Cubic Ba2RhVO6 from first principles

The starting structure is that of Sr2TiMnO6 (I4/m), with Ti replaced by V, Sr replaced by Ba, and Mn replaced by Rh.

VASP relaxed the atoms and the lattice in PBE+U, with PBE PAW potentials (O, V_pv, Rh_pv, Ba_sv_GW), a 520 eV cutoff, Gaussian smearing of 0.05 eV, U = 3.25 eV on V d and 6×6×6 k-points along the computed cell's own vectors. r2SCAN was run once at that geometry, with no U, from the same starting spins. The spins are collinear and spin–orbit coupling is left out, so no moment has an orbital part. An atom's moment is the part within a sphere round it, so the atoms' moments needn't add up to the cell's.

Computing times, on virtual CPUs of a shared server
Method | k-points | Work | Runs | Total CPU time
PBE+U (VASP) | 6×6×6 | 1 cell of 10 atoms, relaxed | 6 | 1.8 h
r2SCAN (VASP) | 6×6×6 | 1 cell of 10 atoms, fixed geometry | 1 | 7.9 min
A total includes any relaxation, mostly from another method's geometry, and further runs for band edges, spin states, other properties or references, whose cells and meshes can differ.

The PBE+U formation energy is against the pure elements, each relaxed by the same method but with no U on V. It includes the fitted corrections of Wang et al. (2021) that the Materials Project uses: −0.687 eV for each O and −1.700 eV for each V. In a test on known compounds, such values lay typically 0.05 eV per atom from measured enthalpies, and over 0.18 in one case of ten. It doesn't show whether the crystal is stable against other compounds.

The crystal is cubic (Fm-3m). Its 10-atom cell in extended XYZ format, in Å:
10
Lattice="-2.8269 2.8269 3.9979 2.8269 -2.8269 3.9979 2.8269 2.8269 -3.9979" pbc="T T T"
O 0 0 2.066
O 0 0 5.93
O 1.461 1.461 0
O 1.366 1.366 3.998
O 1.366 -1.366 3.998
O -1.366 1.366 3.998
V 0 0 3.998
Rh 0 0 0
Ba 0 2.827 1.999
Ba 2.827 0 1.999

Spin moments in μB, in the same order of atoms:
PBE+U: 0.00 0.00 0.00 0.00 0.00 0.00 0.00 0.00 0.00 0.00
r2SCAN: 0.00 0.00 0.00 0.00 0.00 0.00 0.00 0.00 0.00 0.00

Net spin moment of the 10-atom cell: PBE+U gives 0.00 μB, r2SCAN gives 0.00 μB
Formation energy: PBE+U gives −2.474 eV/atom
Volume: PBE+U gives 12.78 Å³ per atom

In PBE+U the state given has no atom with a moment of 0.1 μB or more, and a gap at the computed k-points. Its spins started with sizes of 3 μB on V and 1 μB on Rh. The crystal was first relaxed from a start with parallel spins, and two other patterns of signs were then tried at that geometry. Both ended with much the same moments as the first. An order that wasn't tried may lie lower. The relaxation kept the symmetry of the atoms and their starting spins. Any distortions of under 0.02 Å were then averaged out. The crystal started in the space group I4/m and ended in Fm-3m.